Relaxed structures: Mg3Sn2S2Te3

In Mg3Sn2S2Te3, every Mg atom was replaced by Ge, Cd or Hg. Each began in the structure of Mg3Sn2S2Te3, and the atoms and the lattice relaxed within its symmetry.

Mg3Sn2S2Te3 (R3m), relaxed in r2SCAN (VASP):
{"group": "R3m", "cell": {"a": 4.125, "c": 51.681}, "sites": [["Mg", "3a", 0, 0, 0.0939], ["Mg", "3a", 0, 0, 0.7056], ["Mg", "3a", 0, 0, 0.9065], ["S", "3a", 0, 0, 0.3976], ["S", "3a", 0, 0, 0.5973], ["Sn", "3a", 0, 0, 0.299], ["Sn", "3a", 0, 0, 0.4995], ["Te", "3a", 0, 0, 0.0039], ["Te", "3a", 0, 0, 0.2046], ["Te", "3a", 0, 0, 0.7921]]}

Ge3Sn2S2Te3 (R3m), relaxed in PBEsol (VASP):
{"group": "R3m", "cell": {"a": 4.116, "c": 51.235}, "sites": [["Ge", "3a", 0, 0, 0.0962], ["Ge", "3a", 0, 0, 0.2969], ["Ge", "3a", 0, 0, 0.9095], ["S", "3a", 0, 0, 0.3979], ["S", "3a", 0, 0, 0.5989], ["Sn", "3a", 0, 0, 0.5032], ["Sn", "3a", 0, 0, 0.7038], ["Te", "3a", 0, 0, 0.2059], ["Te", "3a", 0, 0, 0.7935], ["Te", "3a", 0, 0, 0.9943]]}

Cd3Sn2S2Te3 (R3m), unstable to distortion according to a learned potential, relaxed in PBEsol (VASP):
{"group": "R3m", "cell": {"a": 4.167, "c": 50.788}, "sites": [["Cd", "3a", 0, 0, 0.0935], ["Cd", "3a", 0, 0, 0.7043], ["Cd", "3a", 0, 0, 0.9062], ["S", "3a", 0, 0, 0.3986], ["S", "3a", 0, 0, 0.5991], ["Sn", "3a", 0, 0, 0.298], ["Sn", "3a", 0, 0, 0.4994], ["Te", "3a", 0, 0, 0.0022], ["Te", "3a", 0, 0, 0.2036], ["Te", "3a", 0, 0, 0.7951]]}

Hg3Sn2S2Te3 (R3m), unstable to distortion according to a learned potential, relaxed in PBEsol (VASP):
{"group": "R3m", "cell": {"a": 4.17, "c": 50.741}, "sites": [["Hg", "3a", 0, 0, 0.0931], ["Hg", "3a", 0, 0, 0.7041], ["Hg", "3a", 0, 0, 0.9055], ["S", "3a", 0, 0, 0.3986], ["S", "3a", 0, 0, 0.6015], ["Sn", "3a", 0, 0, 0.2978], ["Sn", "3a", 0, 0, 0.4994], ["Te", "3a", 0, 0, 0.0007], ["Te", "3a", 0, 0, 0.2024], ["Te", "3a", 0, 0, 0.7968]]}

Cd3Sn2S2Te3 (R3m), held on the lattice of Mg3Sn2S2Te3, relaxed in r2SCAN (VASP):
{"group": "R3m", "cell": {"a": 4.125, "c": 51.676}, "sites": [["Cd", "3a", 0, 0, 0.0938], ["Cd", "3a", 0, 0, 0.7043], ["Cd", "3a", 0, 0, 0.906], ["S", "3a", 0, 0, 0.3985], ["S", "3a", 0, 0, 0.5991], ["Sn", "3a", 0, 0, 0.2982], ["Sn", "3a", 0, 0, 0.4994], ["Te", "3a", 0, 0, 0.0022], ["Te", "3a", 0, 0, 0.2034], ["Te", "3a", 0, 0, 0.795]]}

Cd3Sn2S2Te3 (R3m), held on the lattice of Mg3Sn2S2Te3, relaxed in PBEsol (VASP):
{"group": "R3m", "cell": {"a": 4.095, "c": 51.054}, "sites": [["Cd", "3a", 0, 0, 0.0935], ["Cd", "3a", 0, 0, 0.7044], ["Cd", "3a", 0, 0, 0.9062], ["S", "3a", 0, 0, 0.3987], ["S", "3a", 0, 0, 0.5991], ["Sn", "3a", 0, 0, 0.2981], ["Sn", "3a", 0, 0, 0.4994], ["Te", "3a", 0, 0, 0.0022], ["Te", "3a", 0, 0, 0.2034], ["Te", "3a", 0, 0, 0.7952]]}
